Relaxed structures: FePdNi3

In FePdNi3, a fraction x of the Ni atoms was replaced by Pt. Every composition used one cell of 10 atoms with 6 of these sites, and the atoms and the lattice relaxed.

FePdNi3 (P-1), spin-polarized, relaxed in PBEsol (VASP):
{"group": "P-1", "cell": {"a": 4.38, "b": 5.122, "c": 5.609, "alpha": 76.84, "beta": 75.7, "gamma": 73.04}, "sites": [["Fe", "2i", 0.2151, 0.2951, 0.5862], ["Ni", "2i", 0.1999, 0.798, 0.591], ["Ni", "2i", 0.4035, 0.5942, 0.2104], ["Ni", "2i", 0.4062, 0.0938, 0.2111], ["Pd", "1a", 0, 0, 0], ["Pd", "1c", 0, 0.5, 0]]}

FePdNi2Pt (P1), spin-polarized, relaxed in PBEsol (VASP):
10
Lattice="4.5215 0.003 0.0294 1.54 4.9856 -0.0153 1.464 0.907 5.5531" pbc="T T T"
Pd 4.473 0.027 0.074
Ni 2.273 0.658 1.228
Pt 3.053 3.135 1.192
Ni 4.563 1.39 2.269
Fe 5.26 3.876 2.28
Fe 2.224 2.004 3.288
Ni 2.995 4.535 3.296
Ni 4.509 2.745 4.36
Pt 5.232 5.261 4.36
Pd 2.277 3.354 5.496

Fe2Pd2Ni3Pt3 (P1), spin-polarized, relaxed in PBEsol (VASP):
10
Lattice="4.569 -0.007 0.0362 1.5449 5.0328 -0.0209 1.4852 0.9046 5.6552" pbc="T T T"
Pd 1.603 5.022 -0.01
Pd 5.308 2.551 0.099
Pt 2.34 0.673 1.188
Ni 3.052 3.165 1.186
Ni 4.564 1.393 2.307
Fe 5.304 3.896 2.294
Fe 2.297 2.017 3.343
Pt 2.97 4.546 3.35
Pt 4.556 2.727 4.476
Ni 5.287 5.275 4.454

Fe2Pd2NiPt5 (P1), spin-polarized, relaxed in PBEsol (VASP):
10
Lattice="4.6785 -0.0057 0.0206 1.5836 5.1818 0.0014 1.501 0.963 5.743" pbc="T T T"
Pd 0.795 2.578 0.031
Pd 4.681 0.001 0.055
Pt 2.38 0.701 1.238
Pt 3.146 3.26 1.218
Ni 4.693 1.452 2.325
Fe 5.436 4.021 2.327
Fe 2.305 2.11 3.412
Pt 3.035 4.708 3.432
Pt 4.662 2.836 4.519
Pt 5.39 5.476 4.525

FePdPt3 (P-1), spin-polarized, relaxed in PBEsol (VASP):
{"group": "P-1", "cell": {"a": 4.726, "b": 5.446, "c": 6.11, "alpha": 77.05, "beta": 75.07, "gamma": 73.15}, "sites": [["Fe", "2i", 0.2049, 0.2966, 0.5958], ["Pd", "1a", 0, 0, 0], ["Pd", "1c", 0, 0.5, 0], ["Pt", "2i", 0.1952, 0.7915, 0.5975], ["Pt", "2i", 0.3961, 0.5952, 0.2064], ["Pt", "2i", 0.4093, 0.0924, 0.2084]]}
